Computed properties of Ga2Se5 (C2/m)

The starting structure is a calculated one from the Open Quantum Materials Database.

How was it computed?
Structure relaxed by r2SCAN+D3(BJ) in our DFT code. Relaxed separately: the hybrid HSE06+D3(BJ) (our DFT code) and rVV10 (our DFT code).

Computing times, on virtual CPUs of a shared AMD EPYC server
Method | k-points | One run
r2SCAN+D3(BJ) (our DFT code) | 7×7×7 | 2 min on 1 CPU
r2SCAN+D3(BJ) (GPAW) | 7×7×7 | not given
rVV10 (our DFT code) | 7×7×7 | 94 s on 1 CPU
r2SCAN+D4 (VASP) | 7×7×7 | not given
rMGGAC (VASP) | 7×7×7 | not given
r2SCAN0 (VASP) | 4×4×4 | not given
HSE06+D3(BJ) (our DFT code) | 4×4×4 | 48 s on 2 CPUs
One run is the wall time to compute the 7-atom cell from scratch, at fixed geometry with those k-points, plus any analysis of its bands, orbitals and charges, which differs between methods. Semilocal runs correct the energies, forces and stresses of HSE06+D3(BJ) (our DFT code) for a coarse k-mesh, and a single run's time leaves them out.

HSE06+D3(BJ) (our DFT code): In tests on layered crystals, this functional made a layer's own lattice about 1% too small, and put the layers about 3% too close. The HSE06+D3(BJ) k-mesh is coarse, which can put its gap about 0.05 eV off.

Where are the atoms?
data_Ga2Se5
_symmetry_space_group_name_H-M 'C2/m'
_symmetry_Int_Tables_number 12
_cell_length_a 12.474
_cell_length_b 3.781
_cell_length_c 9.121
_cell_angle_alpha 90
_cell_angle_beta 125.81
_cell_angle_gamma 90
loop_
_atom_site_label
_atom_site_fract_x
_atom_site_fract_y
_atom_site_fract_z
Ga1 0.3787 0 0.6028
Se1 0 0 0
Se2 0.1794 0 0.6023
Se3 0.4152 0 0.1152

What is known of its stability?
At 0 K, r2SCAN+D3(BJ) finds it unstable, with imaginary vibration at the zone centre (down to 70i cm⁻¹), though local-orbital LDA in the program CP2K finds no imaginary vibration at the zone centre.

What does the calculation predict?
Band gap (eV): r2SCAN+D3(BJ) gives 1.43, HSE06+D3(BJ) gives 1.78, rVV10 gives 0.87
Formation energy (eV/atom): r2SCAN+D3(BJ) gives −0.464, HSE06+D3(BJ) gives −0.458, rVV10 gives −0.364
Volume per atom (Å³): r2SCAN+D3(BJ) gives 24.92, HSE06+D3(BJ) gives 23.40, rVV10 gives 25.77
Bulk modulus (GPa): HSE06+D3(BJ) gives 28, rVV10 gives 24

In r2SCAN+D3(BJ) the gap is indirect; the valence edge is mainly Se p; the conduction edge is mainly Se p. r2SCAN0 typically makes a semiconductor's gap 0.7 eV too wide. The hybrid r2SCAN0 in the program VASP disagrees on the band gap, giving 2.66 eV.